Relaxed structures: Fe7Ir

One point defect at a time was put into Fe7Ir: Fe vacancy (site 1 of 3); Fe-on-Ir antisite. The perfect cell has 32 atoms. Its lattice was held, and the atoms relaxed.

A neutral Fe vacancy (site 1 of 3) in Fe7Ir (I4/mmm), 32-atom cell, spin-polarized, relaxed in PBEsol (our DFT code):
{"group": "I4/mmm", "cell": {"a": 5.685, "c": 22.872}, "sites": [["Fe", "2b", 0, 0, 0.5], ["Fe", "4d", 0, 0.5, 0.25], ["Fe", "4e", 0, 0, 0.1256], ["Fe", "4e", 0, 0, 0.3763], ["Fe", "8g", 0, 0.5, 0.1242], ["Fe", "16m", 0.2451, 0.2451, 0.0637], ["Fe", "16m", 0.2495, 0.2495, 0.3149], ["Ir", "4c", 0, 0.5, 0], ["Ir", "4e", 0, 0, 0.2499]]}

A neutral Fe vacancy (site 1 of 3) in Fe7Ir (I4/mmm), 32-atom cell, spin-polarized, relaxed in r2SCAN (VASP):
{"group": "I4/mmm", "cell": {"a": 5.823, "c": 23.078}, "sites": [["Fe", "2b", 0, 0, 0.5], ["Fe", "4d", 0, 0.5, 0.25], ["Fe", "4e", 0, 0, 0.1264], ["Fe", "4e", 0, 0, 0.3778], ["Fe", "8g", 0, 0.5, 0.1251], ["Fe", "16m", 0.2404, 0.2404, 0.0625], ["Fe", "16m", 0.249, 0.249, 0.3144], ["Ir", "4c", 0, 0.5, 0], ["Ir", "4e", 0, 0, 0.2502]]}

A neutral Fe-on-Ir antisite in Fe7Ir (I4/mmm), 32-atom cell, spin-polarized, relaxed in PBEsol (our DFT code):
{"group": "I4/mmm", "cell": {"a": 5.685, "c": 22.872}, "sites": [["Fe", "2a", 0, 0, 0], ["Fe", "4c", 0, 0.5, 0], ["Fe", "4e", 0, 0, 0.1242], ["Fe", "4e", 0, 0, 0.2499], ["Fe", "4e", 0, 0, 0.3765], ["Fe", "8g", 0, 0.5, 0.1238], ["Fe", "16m", 0.2459, 0.2459, 0.0628], ["Fe", "16m", 0.2493, 0.2493, 0.3152], ["Ir", "2b", 0, 0, 0.5], ["Ir", "4d", 0, 0.5, 0.25]]}

A neutral Fe-on-Ir antisite in Fe7Ir (I4/mmm), 32-atom cell, spin-polarized, relaxed in r2SCAN (VASP):
{"group": "I4/mmm", "cell": {"a": 5.823, "c": 23.078}, "sites": [["Fe", "2a", 0, 0, 0], ["Fe", "4c", 0, 0.5, 0], ["Fe", "4e", 0, 0, 0.1249], ["Fe", "4e", 0, 0, 0.2497], ["Fe", "4e", 0, 0, 0.3749], ["Fe", "8g", 0, 0.5, 0.1233], ["Fe", "16m", 0.2464, 0.2464, 0.0629], ["Fe", "16m", 0.2497, 0.2497, 0.3145], ["Ir", "2b", 0, 0, 0.5], ["Ir", "4d", 0, 0.5, 0.25]]}
